Relaxed structures: Mg4ZnO5

The amount of F in Mg4ZnO5 was varied, by putting it in place of one O atom (next to 4 Mg and 2 Zn) in cells of 30, 20 and 10 atoms. In each cell the atoms and the lattice relaxed.

F substituting for O (next to 4 Mg and 2 Zn) in Mg4ZnO5 (C2/m), 6.67% F, relaxed in PBEsol (VASP):
30
Lattice="-5.0137 -4.5122 0.0225 -5.0137 4.5122 0.0225 3.6754 0 -6.4364" pbc="T T T"
Zn -1.436 -3.057 -6.348
Zn -1.436 0.048 -6.348
O 2.222 -0.024 -5.766
O -2.813 -1.504 -5.716
O -2.791 1.528 -5.744
Mg 0.919 -1.504 -5.066
Mg -4.135 0.009 -5.119
Mg 0.879 1.495 -5.142
O -5.478 -1.504 -4.457
O -0.437 -0.004 -4.457
O -5.45 1.508 -4.435
Mg -1.825 -1.504 -3.859
Mg -1.83 1.51 -3.861
Mg -6.843 -0.006 -3.838
O -3.176 -3.007 -3.187
O -3.176 -0.002 -3.187
O -3.171 3.008 -3.18
Mg -4.558 -1.504 -2.595
Mg 0.493 0.007 -2.537
Mg -4.52 1.497 -2.514
O -0.883 1.523 -1.955
O -0.884 -1.504 -1.944
O -5.897 -0.019 -1.932
Mg -2.186 0.059 -1.313
Mg -7.199 1.445 -1.29
Mg -7.259 -1.504 -1.238
F -3.367 -1.504 -0.796
O -8.609 0.026 -0.625
O -3.595 1.478 -0.647
Zn -5.004 3.008 0.008

F substituting for O (next to 4 Mg and 2 Zn) in Mg4ZnO5 (C2/m), 10% F, relaxed in PBEsol (VASP):
20
Lattice="-5.044 1.5104 0.04 -0.0051 6.0246 0.0014 -1.323 -1.5065 -6.4418" pbc="T T T"
Zn -1.397 -0.039 -6.364
Zn -1.44 3.043 -6.39
O -2.8 4.511 -5.752
O -2.866 1.535 -5.735
Mg -4.157 0.007 -5.137
Mg -4.135 3.011 -5.047
O -5.486 1.503 -4.408
O -5.482 4.519 -4.448
Mg -1.839 1.499 -3.898
Mg -1.833 4.525 -3.845
O -3.183 3.022 -3.179
O -3.188 6.02 -3.197
Mg -4.568 4.528 -2.573
Mg -4.535 1.501 -2.501
O -0.88 1.512 -1.981
O -0.872 4.507 -1.949
Mg -2.184 2.954 -1.291
Mg -2.197 6.092 -1.318
F -3.357 4.539 -0.828
O -3.604 1.489 -0.646

F substituting for O (next to 4 Mg and 2 Zn) in Mg4ZnO5 (C2/m), 20% F, relaxed in PBEsol (VASP):
10
Lattice="0 -2.9772 0 -5.0917 1.4886 0.1105 -1.2239 1.4886 -6.7044" pbc="T T T"
Zn -1.451 0 -6.458
O -2.897 1.489 -5.912
Mg -4.174 0 -5.192
O -5.499 1.489 -4.46
Mg -1.813 -1.489 -3.972
O -3.153 0 -3.311
Mg -4.526 1.489 -2.601
O -0.797 -1.489 -2.091
Mg -2.045 0 -1.402
F -3.289 -1.489 -0.979
